Relaxed structures: ZrNi12

One point defect at a time was put into ZrNi12: Zr-on-Ni antisite (10-fold site); Ni vacancy (12-fold site). The perfect cell has 26 atoms. Its lattice was held, and the atoms relaxed.

ZrNi12 (I4/mmm), spin-polarized, relaxed in r2SCAN:
{"group": "I4/mmm", "cell": {"a": 8.016, "c": 4.633}, "sites": [["Ni", "8f", 0.25, 0.25, 0.25], ["Ni", "8i", 0, 0.3521, 0], ["Ni", "8j", 0, 0.2171, 0.5], ["Zr", "2a", 0, 0, 0]]}

ZrNi12 (I4/mmm), spin-polarized, relaxed in PBEsol:
{"group": "I4/mmm", "cell": {"a": 7.992, "c": 4.6}, "sites": [["Ni", "8f", 0.25, 0.25, 0.25], ["Ni", "8i", 0, 0.3516, 0], ["Ni", "8j", 0, 0.2167, 0.5], ["Zr", "2a", 0, 0, 0]]}

A neutral Zr-on-Ni antisite (10-fold site) in ZrNi12 (I4/mmm), 26-atom cell, spin-polarized, relaxed in r2SCAN:
26
Lattice="-4.0079 4.0079 2.3164 4.0079 4.0079 2.3164 4.0079 4.0079 -6.9492" pbc="T T T"
Ni 2.273 4.022 -4.588
Ni 3.949 5.727 -4.557
Ni 5.152 8.069 -4.467
Ni 2.004 2.004 -3.475
Ni 1.971 6.074 -3.468
Ni 6.006 6.018 -3.406
Ni 1.179 4.025 -2.322
Zr 4.008 4.008 -2.316
Ni -0.01 6.269 -2.281
Ni 3.999 6.843 -2.302
Ni 1.689 7.986 -2.239
Ni 4.07 9.17 -2.185
Ni 2.004 6.012 -1.158
Ni -0.062 2.854 -0.132
Ni 2.319 4.038 -0.078
Zr 0 0 0
Ni 0.009 5.181 -0.015
Ni 4.018 5.755 -0.035
Ni 2.829 7.999 0.005
Ni -1.998 6.006 1.089
Ni -2.004 2.004 1.158
Zr 2.004 2.004 1.158
Ni 2.037 5.95 1.152
Ni -1.144 3.954 2.15
Ni 0.059 6.297 2.24
Ni 1.735 8.002 2.272

A neutral Zr-on-Ni antisite (10-fold site) in ZrNi12 (I4/mmm), 26-atom cell, spin-polarized, relaxed in PBEsol:
26
Lattice="-3.996 3.996 2.2998 3.996 3.996 2.2998 3.996 3.996 -6.8993" pbc="T T T"
Ni 2.273 4.005 -4.571
Ni 3.94 5.705 -4.531
Ni 5.143 8.042 -4.469
Ni 1.998 1.998 -3.45
Ni 1.965 6.042 -3.445
Ni 5.981 5.99 -3.384
Ni 1.181 4.01 -2.31
Zr 3.996 3.996 -2.3
Ni -0.011 6.255 -2.273
Ni 3.982 6.809 -2.289
Ni 1.688 7.959 -2.232
Ni 4.049 9.137 -2.19
Ni 1.998 5.994 -1.15
Ni -0.053 2.85 -0.109
Ni 2.308 4.029 -0.068
Zr 0 0 0
Ni 0.014 5.179 -0.011
Ni 4.007 5.733 -0.027
Ni 2.815 7.978 0.01
Ni -1.998 1.998 1.15
Zr 1.998 1.998 1.15
Ni 2.031 5.946 1.145
Ni -1.985 5.998 1.085
Ni -1.147 3.946 2.169
Ni 0.056 6.283 2.231
Ni 1.723 7.983 2.272

A neutral Ni vacancy (12-fold site) in ZrNi12 (I4/mmm), 26-atom cell, spin-polarized, relaxed in r2SCAN:
25
Lattice="-4.0079 4.0079 2.3164 4.0079 4.0079 2.3164 4.0079 4.0079 -6.9492" pbc="T T T"
Ni 2.254 4.008 -4.633
Ni 4.016 5.756 -4.648
Zr 0.003 8.008 -4.622
Ni 5.176 8.01 -4.609
Ni 2.009 6.017 -3.476
Ni 4.004 9.218 -2.351
Ni 1.168 4.014 -2.34
Zr 4.011 4.016 -2.327
Ni 0.008 6.268 -2.301
Ni 4.004 6.814 -2.282
Ni 1.766 8.016 -2.316
Ni 2.009 10.015 -1.157
Ni 2.008 2.082 -1.144
Ni 2.016 5.914 -1.142
Ni -0.017 2.837 -0.028
Ni -0.017 5.179 0.028
Ni 4.014 5.74 0.015
Ni 2.818 7.972 0.003
Ni 2.016 2.102 1.142
Ni 2.008 5.933 1.144
Ni -2.005 2.015 1.159
Ni 2.003 10.009 1.157
Ni -1.19 4.052 2.313
Ni 0.006 6.284 2.301
Ni 1.734 8.016 2.316

A neutral Ni vacancy (12-fold site) in ZrNi12 (I4/mmm), 26-atom cell, spin-polarized, relaxed in PBEsol:
25
Lattice="-3.996 3.996 2.2998 3.996 3.996 2.2998 3.996 3.996 -6.8993" pbc="T T T"
Zr 3.995 3.996 -6.897
Ni 2.28 3.996 -4.6
Ni 4.009 5.746 -4.615
Ni 5.146 7.99 -4.541
Ni 2.009 6 -3.449
Ni 1.15 3.998 -2.358
Zr 3.995 3.996 -2.302
Ni 0.013 6.241 -2.284
Ni 3.996 6.794 -2.276
Ni 1.747 7.992 -2.3
Ni 3.996 9.19 -2.324
Ni 2.009 9.984 -1.151
Ni 2.007 2.11 -1.138
Ni 2.014 5.874 -1.135
Ni -0.02 2.814 -0.024
Ni -0.02 5.178 0.024
Ni 4.009 5.726 0.015
Ni 2.786 7.936 0
Ni 2.014 2.118 1.135
Ni 2.007 5.882 1.138
Ni 2.001 9.977 1.148
Ni -1.995 2.01 1.151
Ni -1.21 4.052 2.299
Ni 0.013 6.262 2.285
Ni 1.733 7.992 2.3
